Relaxed structures: Y3Ag3Ga8

In Y3Ag3Ga8, one Y atom in 6 (17-fold site) was replaced by Ca, La or Lu. All runs used one cell of 28 atoms, in which the atoms and the lattice relaxed.

Y3Ag3Ga8 (C2/m), relaxed in HSE06:
{"group": "C2/m", "cell": {"a": 13.634, "b": 9.549, "c": 4.306, "beta": 108.31}, "sites": [["Ag", "2b", 0, 0.5, 0], ["Ag", "4h", 0, 0.3035, 0.5], ["Ga", "8j", 0.1432, 0.2809, 0.1431], ["Ga", "8j", 0.159, 0.131, 0.6589], ["Y", "2a", 0, 0, 0], ["Y", "4i", 0.2001, 0.5, 0.7001]]}

Ca substituting for Y (17-fold site) in Y3Ag3Ga8 (C2/m), 1 in 6, relaxed in r2SCAN:
28
Lattice="-2.1401 -4.7799 6.4407 -2.1401 4.7799 6.4407 -8.5665 0 -0.002" pbc="T T T"
Y -0.002 0 0.002
Ga -6.422 -1.253 2.062
Ga -2.147 -1.254 2.065
Ga -6.422 1.253 2.062
Ga -2.147 1.254 2.065
Ca -8.566 0 3.909
Y -4.286 0 3.886
Ga -6.412 -2.113 4.595
Ga -2.151 -2.11 4.606
Ga -6.412 2.113 4.595
Ga -2.151 2.11 4.606
Ag -8.561 -1.896 6.436
Ag -4.285 -1.9 6.438
Ag -6.412 0 6.428
Ag -2.15 0 6.445
Ag -8.561 1.896 6.436
Ag -4.285 1.9 6.438
Ga -10.704 -2.097 8.262
Ga -6.426 -2.09 8.252
Ga -10.704 2.097 8.262
Ga -6.426 2.09 8.252
Y -8.567 0 9.003
Y -4.278 0 9.003
Ga -10.705 -1.242 10.836
Ga -6.42 -1.236 10.832
Ga -10.705 1.242 10.836
Ga -6.42 1.236 10.832
Y -8.561 0 12.872

Ca substituting for Y (17-fold site) in Y3Ag3Ga8 (C2/m), 1 in 6, relaxed in PBEsol:
28
Lattice="-2.131 -4.7379 6.3617 -2.131 4.7379 6.3617 -8.5322 0 -0.0027" pbc="T T T"
Y -0.002 0 0.002
Ga -6.396 -1.245 2.037
Ga -2.138 -1.246 2.039
Ga -6.396 1.245 2.037
Ga -2.138 1.246 2.039
Ca -8.531 0 3.847
Y -4.268 0 3.829
Ga -6.387 -2.083 4.555
Ga -2.141 -2.08 4.565
Ga -6.387 2.083 4.555
Ga -2.141 2.08 4.565
Ag -8.527 -1.873 6.357
Ag -4.267 -1.878 6.359
Ag -6.385 0 6.35
Ag -2.142 0 6.364
Ag -8.527 1.873 6.357
Ag -4.267 1.878 6.359
Ga -10.66 -2.068 8.145
Ga -6.4 -2.062 8.139
Ga -10.66 2.068 8.145
Ga -6.4 2.062 8.139
Y -8.533 0 8.901
Y -4.26 0 8.901
Ga -10.662 -1.235 10.7
Ga -6.393 -1.23 10.696
Ga -10.662 1.235 10.7
Ga -6.393 1.23 10.696
Y -8.526 0 12.715

Ca substituting for Y (17-fold site) in Y3Ag3Ga8 (C2/m), 1 in 6, relaxed in HSE06:
28
Lattice="-2.1527 -4.8069 6.4536 -2.1527 4.8069 6.4536 -8.6162 0 -0.0018" pbc="T T T"
Y -0.002 0 0.003
Ga -6.457 -1.26 2.063
Ga -2.162 -1.261 2.064
Ga -6.457 1.26 2.063
Ga -2.162 1.261 2.064
Ca -8.615 0 3.909
Y -4.312 0 3.885
Ga -6.448 -2.123 4.605
Ga -2.165 -2.12 4.616
Ga -6.448 2.123 4.605
Ga -2.165 2.12 4.616
Ag -4.31 -1.906 6.45
Ag -6.447 0 6.441
Ag -4.31 1.906 6.45
Ag -8.611 -1.901 6.45
Ag -2.164 0 6.457
Ag -8.611 1.901 6.45
Ga -10.766 -2.104 8.277
Ga -6.464 -2.095 8.266
Ga -10.766 2.104 8.277
Ga -6.464 2.095 8.266
Y -8.617 0 9.031
Y -4.303 0 9.031
Ga -10.767 -1.249 10.862
Ga -6.457 -1.242 10.858
Ga -10.767 1.249 10.862
Ga -6.457 1.242 10.858
Y -8.611 0 12.897

La substituting for Y (17-fold site) in Y3Ag3Ga8 (C2/m), 1 in 6, relaxed in r2SCAN:
28
Lattice="-2.1521 -4.7586 6.5043 -2.1521 4.7586 6.5043 -8.6332 0 -0.0083" pbc="T T T"
Ga -2.186 -1.258 2.041
Ga -2.186 1.258 2.041
Ga -6.439 -1.253 2.066
Ga -6.439 1.253 2.066
La -8.636 0 3.907
Y -4.303 0 3.908
Ga -6.441 -2.11 4.641
Ga -2.186 -2.108 4.647
Ga -6.441 2.11 4.641
Ga -2.186 2.108 4.647
Ag -8.622 -1.901 6.524
Ag -4.317 -1.86 6.493
Ag -10.789 0 6.542
Ag -6.467 0 6.522
Ag -8.622 1.901 6.524
Ag -4.317 1.86 6.493
Ga -10.785 -2.095 8.346
Ga -10.785 2.095 8.346
Ga -6.464 -2.073 8.365
Ga -6.464 2.073 8.365
Y -8.633 0 9.08
Y -4.302 0 9.098
Ga -10.782 -1.252 10.93
Ga -6.465 -1.238 10.934
Ga -6.465 1.238 10.934
Ga -10.782 1.252 10.93
Y -8.621 0 12.99
Y -4.304 0 12.994

La substituting for Y (17-fold site) in Y3Ag3Ga8 (C2/m), 1 in 6, relaxed in PBEsol:
28
Lattice="-2.1472 -4.7118 6.4132 -2.1472 4.7118 6.4132 -8.6042 0 -0.0051" pbc="T T T"
Ga -6.418 -1.244 2.041
Ga -2.18 -1.249 2.018
Ga -6.418 1.244 2.041
Ga -2.18 1.249 2.018
La -8.608 0 3.836
Y -4.292 0 3.841
Ga -6.423 -2.074 4.598
Ga -2.177 -2.071 4.604
Ga -6.423 2.074 4.598
Ga -2.177 2.071 4.604
Ag -8.596 -1.872 6.431
Ag -4.305 -1.834 6.404
Ag -10.753 0 6.448
Ag -6.45 0 6.425
Ag -4.305 1.834 6.404
Ag -8.596 1.872 6.431
Ga -10.752 -2.065 8.214
Ga -6.446 -2.04 8.229
Ga -6.446 2.04 8.229
Ga -10.752 2.065 8.214
Y -8.606 0 8.97
Y -4.29 0 8.984
Ga -10.749 -1.244 10.777
Ga -6.447 -1.231 10.781
Ga -10.749 1.244 10.777
Ga -6.447 1.231 10.781
Y -8.596 0 12.811
Y -4.294 0 12.812

La substituting for Y (17-fold site) in Y3Ag3Ga8 (C2/m), 1 in 6, relaxed in HSE06:
28
Lattice="-2.1653 -4.7825 6.5081 -2.1653 4.7825 6.5081 -8.6798 0 -0.0063" pbc="T T T"
Ga -2.197 -1.263 2.042
Ga -2.197 1.263 2.042
Ga -6.477 -1.259 2.065
Ga -6.477 1.259 2.065
La -8.684 0 3.897
Y -4.329 0 3.896
Ga -6.479 -2.115 4.647
Ga -6.479 2.115 4.647
Ga -2.196 -2.113 4.652
Ga -2.196 2.113 4.652
Ag -8.67 -1.901 6.528
Ag -4.341 -1.862 6.498
Ag -10.848 0 6.545
Ag -6.504 0 6.525
Ag -8.67 1.901 6.528
Ag -4.341 1.862 6.498
Ga -10.846 -2.103 8.352
Ga -6.501 -2.082 8.369
Ga -10.846 2.103 8.352
Ga -6.501 2.082 8.369
Y -8.68 0 9.102
Y -4.328 0 9.117
Ga -10.843 -1.259 10.94
Ga -6.502 -1.245 10.945
Ga -6.502 1.245 10.945
Ga -10.843 1.259 10.94
Y -8.67 0 13
Y -4.331 0 13.001

Lu substituting for Y (17-fold site) in Y3Ag3Ga8 (C2/m), 1 in 6, relaxed in r2SCAN:
28
Lattice="-2.1308 -4.7446 6.4474 -2.1308 4.7446 6.4474 -8.548 0 -0.0083" pbc="T T T"
Y -8.549 0 -0.004
Y -4.273 0 0
Ga -6.422 -1.242 2.05
Ga -6.422 1.242 2.05
Ga -2.123 -1.24 2.065
Ga -2.123 1.24 2.065
Lu -8.54 0 3.877
Y -4.274 0 3.877
Ga -6.418 -2.072 4.591
Ga -2.121 -2.073 4.594
Ga -6.418 2.072 4.591
Ga -2.121 2.073 4.594
Ag -8.543 -1.861 6.43
Ag -4.266 -1.881 6.448
Ag -6.402 0 6.439
Ag -2.133 0 6.433
Ag -8.543 1.861 6.43
Ag -4.266 1.881 6.448
Ga -10.676 -2.077 8.292
Ga -6.405 -2.087 8.29
Ga -10.676 2.077 8.292
Ga -6.405 2.087 8.29
Y -8.537 0 9.014
Y -4.268 0 9.013
Ga -10.674 -1.241 10.837
Ga -6.4 -1.247 10.838
Ga -10.674 1.241 10.837
Ga -6.4 1.247 10.838

Lu substituting for Y (17-fold site) in Y3Ag3Ga8 (C2/m), 1 in 6, relaxed in PBEsol:
28
Lattice="-2.126 -4.7045 6.3617 -2.126 4.7045 6.3617 -8.5194 0 -0.0051" pbc="T T T"
Y -8.52 0 0
Y -4.259 0 0.001
Ga -6.401 -1.235 2.026
Ga -2.117 -1.233 2.038
Ga -6.401 1.235 2.026
Ga -2.117 1.233 2.038
Lu -8.514 0 3.817
Y -4.262 0 3.814
Ga -6.396 -2.045 4.55
Ga -6.396 2.045 4.55
Ga -2.117 -2.046 4.552
Ga -2.117 2.046 4.552
Ag -8.517 -1.838 6.348
Ag -2.129 0 6.349
Ag -8.517 1.838 6.348
Ag -4.254 -1.857 6.363
Ag -6.382 0 6.357
Ag -4.254 1.857 6.363
Ga -6.386 -2.058 8.163
Ga -10.643 -2.047 8.165
Ga -10.643 2.047 8.165
Ga -6.386 2.058 8.163
Y -8.512 0 8.907
Y -4.256 0 8.905
Ga -10.642 -1.233 10.694
Ga -6.383 -1.238 10.694
Ga -10.642 1.233 10.694
Ga -6.383 1.238 10.694

Lu substituting for Y (17-fold site) in Y3Ag3Ga8 (C2/m), 1 in 6, relaxed in HSE06:
28
Lattice="-2.1458 -4.7697 6.4561 -2.1458 4.7697 6.4561 -8.6052 0 -0.0074" pbc="T T T"
Y -8.605 0 -0.002
Y -4.303 0 0
Ga -6.462 -1.25 2.05
Ga -6.462 1.25 2.05
Ga -2.142 -1.248 2.061
Ga -2.142 1.248 2.061
Lu -8.6 0 3.87
Y -4.303 0 3.868
Ga -6.457 -2.084 4.601
Ga -2.139 -2.085 4.604
Ga -6.457 2.084 4.601
Ga -2.139 2.085 4.604
Ag -8.601 -1.865 6.441
Ag -6.445 0 6.449
Ag -2.148 0 6.444
Ag -8.601 1.865 6.441
Ag -4.295 -1.88 6.456
Ag -4.295 1.88 6.456
Ga -10.749 -2.085 8.3
Ga -6.449 -2.092 8.299
Ga -10.749 2.085 8.3
Ga -6.449 2.092 8.299
Y -8.596 0 9.04
Y -4.296 0 9.039
Ga -6.444 -1.251 10.857
Ga -10.747 -1.247 10.856
Ga -10.747 1.247 10.856
Ga -6.444 1.251 10.857
